Computed properties of Ge2SnN4 (R3m)

Ge2SnN4 was derived from Ge2SiN4 (R3m; itself made from Ge3N4 by substitution) by replacing Si by Sn.

Structure relaxed by PBEsol in a DFT program. Also run on that structure: r2SCAN. Relaxed separately: the machine-learned potential PET-OMat-S.

Computing times, on virtual CPUs of a shared Intel Xeon (Granite Rapids) server
Method | k-points | One run
PBEsol | 5×5×5 | 68 s on 1 CPU
r2SCAN | 5×5×5 | 51 s on 1 CPU
PET-OMat-S | n/a | under 1 s on 1 CPU
One run is the wall time to compute the 14-atom cell from scratch, at fixed geometry with those k-points, plus any analysis of its bands, orbitals and charges, which differs between methods.

The hardness isn't simulated, but is estimated as 0.151 times the shear modulus, by Teter's empirical rule. In tests on known covalent crystals, that was typically within 20% of the measured hardness, and at times 50% off. It leaves out the hardening of real samples by alloying, dopants and other defects.

The crystal is trigonal (R3m). Its primitive cell in POSCAR format:
Ge2SnN4
1.0
3.0029 1.7338 4.9613
-3.0029 1.7338 4.9613
0 -3.4675 4.9613
N Sn Ge
8 2 4
Direct
0.1205 0.6644 0.1205
0.6325 0.6325 0.6325
0.6243 0.6243 0.1046
0.1046 0.6243 0.6243
0.1205 0.1205 0.6644
0.6644 0.1205 0.1205
0.6243 0.1046 0.6243
0.1123 0.1123 0.1123
0.8745 0.8745 0.8745
0.2516 0.2516 0.2516
0.8761 0.8761 0.3717
0.3717 0.8761 0.8761
0.8761 0.3717 0.8761
0.4966 0.4966 0.4966

Property | PBEsol | PET-OMat-S | r2SCAN
Band gap (eV) | 0.99 | n/a | 1.39
Formation energy (eV/atom) | 0.017 | 0.114 | n/a
Volume per atom (Å³) | 11.07 | 11.41 | n/a
Bulk modulus (GPa) | 205 | 186 | n/a
Vickers hardness estimate (GPa) | 18.9 | 18.2 | n/a

In PBEsol the gap is nearly direct; the valence edge is mainly N p; the conduction edge is mainly Ge s and N s.

At 0 K, PBEsol finds no imaginary vibration at the zone centre.